Relaxed structures: AuCuSn2

In AuCuSn2, one Sn atom in 16 (next to 6 Au) was replaced by Pb or Bi. All runs used one cell of 32 atoms, in which the atoms and the lattice relaxed.

Pb substituting for Sn (next to 6 Au) in AuCuSn2 (P-6m2), 1 in 16, relaxed in PBEsol:
{"group": "P-6m2", "cell": {"a": 8.473, "c": 10.557}, "sites": [["Au", "2i", "2/3", "1/3", 0.1352], ["Au", "6n", 0.1723, 0.3447, 0.1375], ["Cu", "2i", "2/3", "1/3", 0.3835], ["Cu", "6n", 0.165, 0.3301, 0.3852], ["Pb", "1a", 0, 0, 0], ["Sn", "1b", 0, 0, 0.5], ["Sn", "2h", "1/3", "2/3", 0.2789], ["Sn", "3j", 0.5002, 0.0005, 0], ["Sn", "3k", 0.5011, 0.0022, 0.5], ["Sn", "6n", 0.3326, 0.1663, 0.2676]]}

Bi substituting for Sn (next to 6 Au) in AuCuSn2 (P-6m2), 1 in 16, relaxed in PBEsol:
{"group": "P-6m2", "cell": {"a": 8.49, "c": 10.542}, "sites": [["Au", "2i", "2/3", "1/3", 0.1353], ["Au", "6n", 0.1721, 0.3442, 0.1377], ["Bi", "1a", 0, 0, 0], ["Cu", "2i", "2/3", "1/3", 0.3839], ["Cu", "6n", 0.1654, 0.3308, 0.3851], ["Sn", "1b", 0, 0, 0.5], ["Sn", "2h", "1/3", "2/3", 0.2777], ["Sn", "3j", 0.5001, 0.0002, 0], ["Sn", "3k", 0.5007, 0.0014, 0.5], ["Sn", "6n", 0.3328, 0.1664, 0.2686]]}
